Relaxed structures: BaSe

One point defect at a time was put into strained BaSe: Se vacancy; Ba vacancy. The perfect cell has 32 atoms. Its lattice was held, and the atoms relaxed.

BaSe (I4/mmm), under -0.75% of biaxial strain in the (001) plane, relaxed in PBEsol (GPAW):
{"group": "I4/mmm", "cell": {"a": 4.617, "c": 6.575}, "sites": [["Ba", "2a", 0, 0, 0], ["Se", "2b", 0, 0, 0.5]]}

A neutral Se vacancy in BaSe (I4/mmm), under -0.75% of biaxial strain in the (001) plane, 32-atom cell, spin-polarized, relaxed in PBEsol (GPAW):
{"group": "I4/mmm", "cell": {"a": 13.059, "c": 13.151}, "sites": [["Ba", "4d", 0, 0.5, 0.25], ["Ba", "4e", 0, 0, 0.2554], ["Ba", "8f", 0.25, 0.25, 0.25], ["Ba", "8i", 0, 0.2544, 0], ["Ba", "8j", 0, 0.2501, 0.5], ["Se", "2b", 0, 0, 0.5], ["Se", "4c", 0, 0.5, 0], ["Se", "8h", 0.2489, 0.2489, 0], ["Se", "16n", 0, 0.249, 0.2489]]}

A neutral Ba vacancy in BaSe (I4/mmm), under -0.75% of biaxial strain in the (001) plane, 32-atom cell, spin-polarized, relaxed in PBEsol (GPAW):
{"group": "I4/mmm", "cell": {"a": 13.059, "c": 13.151}, "sites": [["Ba", "2b", 0, 0, 0.5], ["Ba", "4c", 0, 0.5, 0], ["Ba", "8h", 0.2481, 0.2481, 0], ["Ba", "16n", 0, 0.2481, 0.248], ["Se", "4d", 0, 0.5, 0.25], ["Se", "4e", 0, 0, 0.2605], ["Se", "8f", 0.25, 0.25, 0.25], ["Se", "8i", 0, 0.2591, 0], ["Se", "8j", 0, 0.2501, 0.5]]}
